Mn3Co4Pt (P-4m2)

The starting structure is that of Fe3Pt (P4/mmm), with half of the Pt replaced by Co and Fe replaced by equal parts of Mn and Co in one ordered arrangement.

We optimised the atoms and lattice with plane-wave PBEsol in VASP, keeping the symmetry. For comparison we relaxed it with the machine-learned potential SevenNet-0.

Computing times, on virtual CPUs of a shared Intel Xeon server
Method | k-points | One run
PBEsol (VASP) | 10×10×5 | not given
r2SCAN (GPAW) | 10×10×5 | 12 min on 8 CPUs
MN15-L (VASP) | 10×10×5 | not given
SevenNet-0 | n/a | under 1 s on 1 CPU
PBEsol+DMFT (w2dynamics) | 10×10×6 | not given
One run is the wall time to compute the 8-atom cell from scratch, at fixed geometry with those k-points, plus any analysis of its bands, orbitals and charges, which differs between methods. DMFT's k-points and times are for primitive cells, which can have fewer atoms, and one run covers its bands and all the iterations of its loop.

The formation energy's elemental references include antiferromagnetic fcc Mn. Bulk Mn3Co4Pt was computed with one antiparallel order, which can lower its symmetry. At its relaxed geometry under PBEsol, the parallel order ends about 85 meV per magnetic atom higher, and no other order was tried.

Property | Method and value
Formation energy (eV/atom) | SevenNet-0 gives −0.068
Volume per atom (Å³) | SevenNet-0 gives 11.82
Bulk modulus (GPa) | SevenNet-0 gives 123

Dynamical mean-field theory (PBEsol+DMFT in w2dynamics; U = 7.3 eV and J = 0.88 eV on Co d; U = 6 eV and J = 0.76 eV on Mn d) describes the paramagnet at 600 K. Such results depend on U and J. The paramagnet is a bad metal, in which d electrons of Mn scatter too strongly to form quasiparticles, so it has no mass enhancement. It has unscreened d moments of up to 2.9 μB.

At 0 K, SevenNet-0 finds a vibration that is very soft or unstable.

data_Mn3Co4Pt
_symmetry_space_group_name_H-M 'P-4m2'
_symmetry_Int_Tables_number 115
_cell_length_a 3.576
_cell_length_b 3.576
_cell_length_c 7.074
_cell_angle_alpha 90
_cell_angle_beta 90
_cell_angle_gamma 90
loop_
_atom_site_label
_atom_site_fract_x
_atom_site_fract_y
_atom_site_fract_z
Mn1 0.5 0 0.2374
Mn2 0 0 0.5
Co1 0 0.5 0.2324
Co2 0 0 0
Co3 0.5 0.5 0
Pt1 0.5 0.5 0.5